Relaxed structures: Cs2Te5

In Cs2Te5, every Te atom was replaced by S or Se. Each began in the structure of Cs2Te5, and the atoms and the lattice relaxed within its symmetry.

Cs2Te5 (C2/m), relaxed in r2SCAN (VASP):
{"group": "C2/m", "cell": {"a": 12.301, "b": 9.591, "c": 5.85, "beta": 117.52}, "sites": [["Cs", "4i", 0.1788, 0.5, 0.3599], ["Te", "2a", 0, 0, 0], ["Te", "8j", 0.0883, 0.2278, 0.757]]}

Cs2Te5 (C2/m), relaxed in PBEsol (Quantum ESPRESSO):
{"group": "C2/m", "cell": {"a": 11.807, "b": 9.415, "c": 5.776, "beta": 119.18}, "sites": [["Cs", "4i", 0.1762, 0.5, 0.3599], ["Te", "2a", 0, 0, 0], ["Te", "8j", 0.0969, 0.2301, 0.7729]]}

Cs2Te5 (C2/m), relaxed in LDA (GPAW):
{"group": "C2/m", "cell": {"a": 11.694, "b": 9.207, "c": 5.674, "beta": 118.94}, "sites": [["Cs", "4i", 0.1753, 0.5, 0.9923], ["Te", "2a", 0, 0, 0], ["Te", "8j", 0.098, 0.2325, 0.4228]]}

Cs2Te5 (C2/m), relaxed in revTPSS (VASP):
{"group": "C2/m", "cell": {"a": 12.224, "b": 9.571, "c": 5.812, "beta": 118.06}, "sites": [["Cs", "4i", 0.1764, 0.5, 0.3588], ["Te", "2a", 0, 0, 0], ["Te", "8j", 0.0911, 0.2268, 0.7612]]}

Cs2S5 (C2/m), unstable to distortion according to a learned potential, relaxed in r2SCAN (VASP):
{"group": "C2/m", "cell": {"a": 11.605, "b": 8.284, "c": 4.842, "beta": 114.57}, "sites": [["Cs", "4i", 0.1878, 0.5, 0.3641], ["S", "2a", 0, 0, 0], ["S", "8j", 0.0599, 0.212, 0.7247]]}

Cs2S5 (C2/m), unstable to distortion according to a learned potential, relaxed in PBEsol (Quantum ESPRESSO):
{"group": "C2/m", "cell": {"a": 11.299, "b": 8.15, "c": 4.793, "beta": 114.27}, "sites": [["Cs", "4i", 0.1861, 0.5, 0.3603], ["S", "2a", 0, 0, 0], ["S", "8j", 0.0615, 0.2126, 0.7278]]}

Cs2S5 (C2/m), unstable to distortion according to a learned potential, relaxed in LDA (GPAW):
{"group": "C2/m", "cell": {"a": 11.066, "b": 8.01, "c": 4.723, "beta": 114.9}, "sites": [["Cs", "4i", 0.1844, 0.5, 0.0077], ["S", "2a", 0, 0, 0], ["S", "8j", 0.0653, 0.2141, 0.398]]}

Cs2S5 (C2/m), unstable to distortion according to a learned potential, relaxed in HSE06 (VASP):
{"group": "C2/m", "cell": {"a": 11.609, "b": 8.324, "c": 4.783, "beta": 112.76}, "sites": [["Cs", "4i", 0.1847, 0.5, 0.3569], ["S", "2a", 0, 0, 0], ["S", "8j", 0.059, 0.2075, 0.722]]}

Cs2Se5 (C2/m), relaxed in PBEsol (Quantum ESPRESSO):
{"group": "C2/m", "cell": {"a": 11.317, "b": 8.735, "c": 5.193, "beta": 117.2}, "sites": [["Cs", "4i", 0.1805, 0.5, 0.3655], ["Se", "2a", 0, 0, 0], ["Se", "8j", 0.0777, 0.2175, 0.7482]]}

Cs2Se5 (C2/m), relaxed in LDA (GPAW):
{"group": "C2/m", "cell": {"a": 10.918, "b": 8.618, "c": 5.096, "beta": 116.78}, "sites": [["Cs", "4i", 0.1756, 0.5, 0.9882], ["Se", "2a", 0, 0, 0], ["Se", "8j", 0.084, 0.2179, 0.413]]}

Cs2Se5 (C2/m), relaxed in revTPSS (VASP):
{"group": "C2/m", "cell": {"a": 11.699, "b": 8.864, "c": 5.28, "beta": 115.73}, "sites": [["Cs", "4i", 0.1838, 0.5, 0.3657], ["Se", "2a", 0, 0, 0], ["Se", "8j", 0.0722, 0.2173, 0.7407]]}

Cs2Se5 (C2/m), relaxed in HSE06 (VASP):
{"group": "C2/m", "cell": {"a": 11.799, "b": 8.87, "c": 5.225, "beta": 114.21}, "sites": [["Cs", "4i", 0.1837, 0.5, 0.3635], ["Se", "2a", 0, 0, 0], ["Se", "8j", 0.0694, 0.2148, 0.7364]]}

Cs2Se5 (C2/m), held on the lattice of Cs2Te5, relaxed in r2SCAN (VASP):
{"group": "C2/m", "cell": {"a": 12.301, "b": 9.591, "c": 5.85, "beta": 117.52}, "sites": [["Cs", "4i", 0.2105, 0.5, 0.3741], ["Se", "2a", 0, 0, 0], ["Se", "8j", 0.0529, 0.2032, 0.7277]]}

Cs2Se5 (C2/m), held on the lattice of Cs2Te5, relaxed in PBEsol (Quantum ESPRESSO):
{"group": "C2/m", "cell": {"a": 11.803, "b": 9.418, "c": 5.777, "beta": 119.18}, "sites": [["Cs", "4i", 0.2075, 0.5, 0.3646], ["Se", "2a", 0, 0, 0], ["Se", "8j", 0.0564, 0.2036, 0.7352]]}

Cs2Se5 (C2/m), held on the lattice of Cs2Te5, relaxed in LDA (GPAW):
{"group": "C2/m", "cell": {"a": 11.694, "b": 9.209, "c": 5.674, "beta": 118.95}, "sites": [["Cs", "4i", 0.2019, 0.5, 0.043], ["Se", "2a", 0, 0, 0], ["Se", "8j", 0.0596, 0.2074, 0.381]]}

Cs2Se5 (C2/m), held on the lattice of Cs2Te5, relaxed in HSE06 (VASP):
{"group": "C2/m", "cell": {"a": 12.291, "b": 9.644, "c": 5.805, "beta": 116.9}, "sites": [["Cs", "4i", 0.213, 0.5, 0.3673], ["Se", "2a", 0, 0, 0], ["Se", "8j", 0.0514, 0.1991, 0.7277]]}
